Relaxed structures: Sn3GeSi2N8

Biaxial strain was applied to Sn3GeSi2N8 in the (001) plane. Positive strain is tensile. Indices refer to the conventional cell of the ordered crystal (Pm). The atoms and the rest of the lattice relaxed, so that the only stress is the imposed one.

Sn3GeSi2N8 (Pm), relaxed in PBE (VASP):
{"group": "Pm", "cell": {"a": 8.334, "b": 3.207, "c": 8.391, "beta": 119.0}, "sites": [["Ge", "1b", 0.1564, 0.5, 0.7598], ["N", "1a", 0.0165, 0, 0.6929], ["N", "1a", 0.3312, 0, 0.3499], ["N", "1a", 0.6741, 0, 0.0036], ["N", "1a", 0.6954, 0, 0.3505], ["N", "1b", 0.3028, 0.5, 0.0083], ["N", "1b", 0.3223, 0.5, 0.6744], ["N", "1b", 0.7151, 0.5, 0.6532], ["N", "1b", 0.9408, 0.5, 0.2845], ["Si", "1a", 0.7751, 0, 0.5869], ["Si", "1a", 0.8254, 0, 0.2389], ["Sn", "1a", 0.4203, 0, 0.164], ["Sn", "1b", 0.2225, 0.5, 0.4009], ["Sn", "1b", 0.6021, 0.5, 0.8321]]}

Sn3GeSi2N8 (Pm), -2% biaxial strain in the (001) plane, relaxed in PBE (VASP):
{"group": "Pm", "cell": {"a": 8.167, "b": 3.143, "c": 8.419, "beta": 117.76}, "sites": [["Ge", "1b", 0.1523, 0.5, 0.7616], ["N", "1a", 0.011, 0, 0.6879], ["N", "1a", 0.3484, 0, 0.3608], ["N", "1a", 0.6704, 0, 0.0069], ["N", "1a", 0.6965, 0, 0.3481], ["N", "1b", 0.2879, 0.5, 0.0076], ["N", "1b", 0.3238, 0.5, 0.6788], ["N", "1b", 0.7086, 0.5, 0.6486], ["N", "1b", 0.9475, 0.5, 0.2785], ["Si", "1a", 0.7677, 0, 0.5798], ["Si", "1a", 0.8299, 0, 0.2369], ["Sn", "1a", 0.4209, 0, 0.1606], ["Sn", "1b", 0.2319, 0.5, 0.4102], ["Sn", "1b", 0.6031, 0.5, 0.8337]]}

Sn3GeSi2N8 (Pm), -1% biaxial strain in the (001) plane, relaxed in PBE (VASP):
{"group": "Pm", "cell": {"a": 8.25, "b": 3.175, "c": 8.404, "beta": 118.37}, "sites": [["Ge", "1b", 0.1543, 0.5, 0.7606], ["N", "1a", 0.0137, 0, 0.6902], ["N", "1a", 0.3407, 0, 0.3562], ["N", "1a", 0.672, 0, 0.0052], ["N", "1a", 0.696, 0, 0.3492], ["N", "1b", 0.2947, 0.5, 0.008], ["N", "1b", 0.323, 0.5, 0.6766], ["N", "1b", 0.7118, 0.5, 0.6508], ["N", "1b", 0.9442, 0.5, 0.2813], ["Si", "1a", 0.7714, 0, 0.5833], ["Si", "1a", 0.8277, 0, 0.2378], ["Sn", "1a", 0.4207, 0, 0.1622], ["Sn", "1b", 0.2274, 0.5, 0.4056], ["Sn", "1b", 0.6025, 0.5, 0.8328]]}

Sn3GeSi2N8 (Pm), +1% biaxial strain in the (001) plane, relaxed in PBE (VASP):
{"group": "Pm", "cell": {"a": 8.383, "b": 3.239, "c": 8.417, "beta": 119.69}, "sites": [["Ge", "1b", 0.7588, 0.5, 0.1588], ["N", "1a", 0.0027, 0, 0.6772], ["N", "1a", 0.34, 0, 0.3184], ["N", "1a", 0.3522, 0, 0.6946], ["N", "1a", 0.6961, 0, 0.0196], ["N", "1b", 0.0083, 0.5, 0.313], ["N", "1b", 0.2888, 0.5, 0.9375], ["N", "1b", 0.6559, 0.5, 0.7182], ["N", "1b", 0.6719, 0.5, 0.3218], ["Si", "1a", 0.2407, 0, 0.8232], ["Si", "1a", 0.5908, 0, 0.7789], ["Sn", "1a", 0.1656, 0, 0.4195], ["Sn", "1b", 0.3959, 0.5, 0.217], ["Sn", "1b", 0.8322, 0.5, 0.6023]]}

Sn3GeSi2N8 (Pm), +2% biaxial strain in the (001) plane, relaxed in PBE (VASP):
{"group": "Pm", "cell": {"a": 8.374, "b": 3.271, "c": 8.376, "beta": 119.0}, "sites": [["Ge", "1b", 0.8377, 0.5, 0.5952], ["N", "1a", 0.3067, 0, 0.6623], ["N", "1a", 0.3175, 0, 0.3214], ["N", "1a", 0.706, 0, 0.0236], ["N", "1a", 0.9762, 0, 0.6769], ["N", "1b", 0.0659, 0.5, 0.3625], ["N", "1b", 0.2782, 0.5, 0.9386], ["N", "1b", 0.6706, 0.5, 0.678], ["N", "1b", 0.6777, 0.5, 0.3459], ["Si", "1a", 0.1789, 0, 0.424], ["Si", "1a", 0.2165, 0, 0.8131], ["Sn", "1a", 0.5816, 0, 0.7482], ["Sn", "1b", 0.3963, 0.5, 0.2309], ["Sn", "1b", 0.7901, 0.5, 0.1793]]}

Sn3GeSi2N8 (Pm), +2% biaxial strain in the (001) plane, other dimensions held, relaxed in PBE (VASP):
{"group": "Pm", "cell": {"a": 8.431, "b": 3.271, "c": 8.5, "beta": 119.49}, "sites": [["Ge", "1b", 0.7619, 0.5, 0.1618], ["N", "1a", 0.0015, 0, 0.6785], ["N", "1a", 0.3328, 0, 0.3078], ["N", "1a", 0.3526, 0, 0.6945], ["N", "1a", 0.6988, 0, 0.0218], ["N", "1b", 0.01, 0.5, 0.3208], ["N", "1b", 0.2881, 0.5, 0.935], ["N", "1b", 0.6561, 0.5, 0.7199], ["N", "1b", 0.6716, 0.5, 0.322], ["Si", "1a", 0.2392, 0, 0.8211], ["Si", "1a", 0.5918, 0, 0.782], ["Sn", "1a", 0.1683, 0, 0.4196], ["Sn", "1b", 0.3953, 0.5, 0.2133], ["Sn", "1b", 0.832, 0.5, 0.602]]}
